Relaxed structures: V2MoSi

In V2MoSi, one V atom in 16 was replaced by Cr or Hf. All runs used one cell of 32 atoms, in which the atoms and the lattice relaxed.

V2MoSi (P42/mmc), relaxed in r2SCAN+rVV10:
{"group": "P4_2/mmc", "cell": {"a": 4.7, "c": 4.829}, "sites": [["Mo", "2f", 0.5, 0.5, 0.25], ["Si", "2c", 0, 0.5, 0], ["V", "4j", 0, 0.249, 0.5]]}

Cr substituting for V in V2MoSi (P42/mmc), 1 in 16, relaxed in r2SCAN:
{"group": "Imm2", "cell": {"a": 9.4, "b": 9.659, "c": 9.411}, "sites": [["Cr", "2a", 0, 0, 0.1238], ["Mo", "8e", 0.2495, 0.1248, 0.2496], ["Mo", "8e", 0.2499, 0.3749, 0.2502], ["Si", "4c", 0.2491, 0, 0.0001], ["Si", "4c", 0.2497, 0, 0.4999], ["Si", "4d", 0, 0.2496, 0.2503], ["Si", "4d", 0, 0.2498, 0.7502], ["V", "2a", 0, 0, 0.3732], ["V", "2a", 0, 0, 0.6245], ["V", "2a", 0, 0, 0.8786], ["V", "2b", 0, 0.5, 0.1244], ["V", "2b", 0, 0.5, 0.3757], ["V", "2b", 0, 0.5, 0.6243], ["V", "2b", 0, 0.5, 0.8753], ["V", "8e", 0.1243, 0.2496, 0.0001], ["V", "8e", 0.1246, 0.2499, 0.4999]]}

Cr substituting for V in V2MoSi (P42/mmc), 1 in 16, relaxed in PBEsol:
{"group": "Imm2", "cell": {"a": 9.344, "b": 9.621, "c": 9.356}, "sites": [["Cr", "2a", 0, 0, 0.1237], ["Mo", "8e", 0.2494, 0.1248, 0.2496], ["Mo", "8e", 0.25, 0.375, 0.2502], ["Si", "4c", 0.2491, 0, 0.0002], ["Si", "4c", 0.2497, 0, 0.4999], ["Si", "4d", 0, 0.2496, 0.2502], ["Si", "4d", 0, 0.2499, 0.7501], ["V", "2a", 0, 0, 0.3736], ["V", "2a", 0, 0, 0.6244], ["V", "2a", 0, 0, 0.8785], ["V", "2b", 0, 0.5, 0.1244], ["V", "2b", 0, 0.5, 0.3758], ["V", "2b", 0, 0.5, 0.6241], ["V", "2b", 0, 0.5, 0.8754], ["V", "8e", 0.1241, 0.2496, 0.0002], ["V", "8e", 0.1245, 0.2499, 0.4999]]}

Cr substituting for V in V2MoSi (P42/mmc), 1 in 16, relaxed in r2SCAN+rVV10:
{"group": "Imm2", "cell": {"a": 9.38, "b": 9.641, "c": 9.391}, "sites": [["Cr", "2a", 0, 0, 0.1239], ["Mo", "8e", 0.2495, 0.1248, 0.2496], ["Mo", "8e", 0.2499, 0.3749, 0.2502], ["Si", "4c", 0.2491, 0, 0.0001], ["Si", "4c", 0.2497, 0, 0.4999], ["Si", "4d", 0, 0.2496, 0.2502], ["Si", "4d", 0, 0.2498, 0.7502], ["V", "2a", 0, 0, 0.3731], ["V", "2a", 0, 0, 0.6246], ["V", "2a", 0, 0, 0.8785], ["V", "2b", 0, 0.5, 0.1245], ["V", "2b", 0, 0.5, 0.3757], ["V", "2b", 0, 0.5, 0.6243], ["V", "2b", 0, 0.5, 0.8753], ["V", "8e", 0.1243, 0.2495, 0.0001], ["V", "8e", 0.1246, 0.2499, 0.4999]]}

Hf substituting for V in V2MoSi (P42/mmc), 1 in 16, relaxed in r2SCAN:
{"group": "Imm2", "cell": {"a": 9.49, "b": 9.73, "c": 9.468}, "sites": [["Hf", "2a", 0, 0, 0.1244], ["Mo", "8e", 0.2475, 0.3746, 0.7516], ["Mo", "8e", 0.2497, 0.125, 0.7495], ["Si", "4c", 0.2427, 0.5, 0.4984], ["Si", "4c", 0.2483, 0.5, 0.0005], ["Si", "4d", 0, 0.2514, 0.7495], ["Si", "4d", 0, 0.2553, 0.2514], ["V", "2a", 0, 0, 0.3854], ["V", "2a", 0, 0, 0.6242], ["V", "2a", 0, 0, 0.8623], ["V", "2b", 0, 0.5, 0.1246], ["V", "2b", 0, 0.5, 0.3751], ["V", "2b", 0, 0.5, 0.6248], ["V", "2b", 0, 0.5, 0.8764], ["V", "8e", 0.1244, 0.2501, 0.5005], ["V", "8e", 0.1248, 0.2536, 0.9992]]}

Hf substituting for V in V2MoSi (P42/mmc), 1 in 16, relaxed in PBEsol:
{"group": "Imm2", "cell": {"a": 9.432, "b": 9.689, "c": 9.412}, "sites": [["Hf", "2a", 0, 0, 0.1244], ["Mo", "8e", 0.2475, 0.3746, 0.7515], ["Mo", "8e", 0.2498, 0.125, 0.7494], ["Si", "4c", 0.2428, 0.5, 0.4982], ["Si", "4c", 0.2484, 0.5, 0.0005], ["Si", "4d", 0, 0.2513, 0.7496], ["Si", "4d", 0, 0.2552, 0.2515], ["V", "2a", 0, 0, 0.3853], ["V", "2a", 0, 0, 0.6244], ["V", "2a", 0, 0, 0.8628], ["V", "2b", 0, 0.5, 0.1247], ["V", "2b", 0, 0.5, 0.3749], ["V", "2b", 0, 0.5, 0.6249], ["V", "2b", 0, 0.5, 0.8762], ["V", "8e", 0.1244, 0.2503, 0.5004], ["V", "8e", 0.1249, 0.2536, 0.9993]]}

Hf substituting for V in V2MoSi (P42/mmc), 1 in 16, relaxed in r2SCAN+rVV10:
{"group": "Imm2", "cell": {"a": 9.47, "b": 9.711, "c": 9.448}, "sites": [["Hf", "2a", 0, 0, 0.1243], ["Mo", "8e", 0.2475, 0.3746, 0.7516], ["Mo", "8e", 0.2497, 0.125, 0.7495], ["Si", "4c", 0.2428, 0.5, 0.4984], ["Si", "4c", 0.2484, 0.5, 0.0005], ["Si", "4d", 0, 0.2514, 0.7495], ["Si", "4d", 0, 0.2552, 0.2514], ["V", "2a", 0, 0, 0.3853], ["V", "2a", 0, 0, 0.6242], ["V", "2a", 0, 0, 0.8627], ["V", "2b", 0, 0.5, 0.1246], ["V", "2b", 0, 0.5, 0.375], ["V", "2b", 0, 0.5, 0.6249], ["V", "2b", 0, 0.5, 0.8763], ["V", "8e", 0.1245, 0.2501, 0.5004], ["V", "8e", 0.1248, 0.2536, 0.9993]]}
